Crystal record: K3Ca2F7 (I4/mmm)

This crystal was derived from K3Zn2F7 (I4/mmm) by replacing Zn by Ca.

VASP relaxed the cell in r2SCAN, with PBE PAW potentials (F, K_sv, Ca_sv), a 520 eV cutoff, Gaussian smearing of 0.02 eV. That geometry also served for G0W0@HSE06 (VASP). A copy was also relaxed with PBEsol (VASP).

Computing times, on virtual CPUs of a shared AMD EPYC server
Method | k-points | One run
r2SCAN (VASP) | 6×6×6 | not given
PBEsol (VASP) | 6×6×6 | not given
LAK (VASP) | 6×6×6 | not given
TM (VASP) | 6×6×6 | not given
HSE06 (Quantum ESPRESSO) | 3×3×3 | 26 min on 16 CPUs
DD-RSH-CAM (VASP) | 3×3×3 | not given
G0W0@HSE06 (VASP) | 2×2×2 | not given
evGW@r2SCAN (VASP) | 2×2×2 | not given
G0W0+BSE (VASP) | 4×4×4 | not given
One run is the wall time to compute the 12-atom cell from scratch, at fixed geometry with those k-points, plus any analysis of its bands, orbitals and charges, which differs between methods. One run of DD-RSH-CAM (VASP) leaves out the run for its permittivity. The time of a method with +BSE in its name includes its semilocal bands and screening, but not the run whose gap it borrows.

A machine-learned potential finds that this structure, once disturbed, distorts and gains at least 17 meV per atom. The G0W0@HSE06 gap is rough, as its basis and k-mesh aren't fully converged. Optical values are for the mean permittivity over polarisations, from direct transitions, broadened by 0.1 eV or more, and lack excitons, local fields and phonons. They have a k-mesh of their own (8×8×8), which can leave them a few per cent off. For G0W0@HSE06 they come from the transitions of r2SCAN, all moved by the difference between the direct gaps, which can jump by a few tenths of an eV where that gap changes its k-point or its bands. The onset of absorption is not the band gap. In tests on known crystals, it was typically 23% too low in PBEsol and 8% too low in r2SCAN.

Property | Method and value
Band gap (eV) | r2SCAN gives 6.82, G0W0@HSE06 gives 10.31, PBEsol gives 6.02
Formation energy (eV/atom) | r2SCAN gives −3.566, PBEsol gives −3.318
Volume per atom (Å³) | r2SCAN gives 17.95, PBEsol gives 17.81
Onset of strong absorption (10 per μm), in eV | r2SCAN gives 8.37, G0W0@HSE06 gives 11.38, PBEsol gives 7.51

In r2SCAN the gap is indirect; the valence edge is mainly F p. evGW@r2SCAN tends to overestimate gaps. The self-consistent evGW@r2SCAN in the program VASP gives a band gap of 11.08 eV. Excitons were added by the Bethe-Salpeter equation (G0W0+BSE, in VASP), on PBEsol bands moved rigidly to the gap of G0W0@HSE06. In tests, such excitons' binding energies lay up to 35% above those of published calculations. The ions are held still. In a polar crystal their screening weakens the real binding, at times severalfold if it is well under 1 eV. The equation's k-mesh and limited bands can put its refractive index 5% off, or 10% near the absorption edge. Too narrow a borrowed gap puts the excitons too low by as much, and an index too high. In G0W0+BSE, the lowest direct exciton's binding energy is 1.86 eV, the lowest bright exciton's energy is 8.51 eV, the onset of strong absorption is 8.33 eV and the mean refractive index at 589 nm is 1.40. The binding energy counts from the smallest direct gap, and that exciton is bright.

At 0 K, the machine-learned potential PET-MAD-S 1.6 finds a vibration that is very soft or unstable.

The crystal is tetragonal (I4/mmm). Its primitive cell in extended XYZ format, in Å:
12
Lattice="0 -4.4106 0 -4.4106 0 0 2.2053 -2.2053 -11.0732" pbc="T T T"
F -2.205 -2.205 0
F -2.205 -2.205 -4.443
F 0 -4.411 -6.63
F -2.205 -4.411 -8.896
F 0 -2.205 -2.177
F 0 -2.205 -8.896
F -2.205 -4.411 -2.177
K 0 0 0
K -2.205 -2.205 -6.958
K 0 -4.411 -4.115
Ca -2.205 -2.205 -2.229
Ca 0 -4.411 -8.845